Relaxed structures: Fe

Films of Fe with (111) faces were cut to different thicknesses. Each has the bulk's composition, and bare surfaces. The in-plane lattice was held at the bulk's, and all atoms relaxed.

The (111) surface of Fe (Fm-3m), 3.9 Å film, relaxed in PBEsol (VASP) (doubtful):
2
Lattice="2.4061 0 0 -1.203 2.0837 0 0 0 14.964" pbc="T T F"
Fe 1.203 0.695 6.58
Fe 0 1.389 8.384
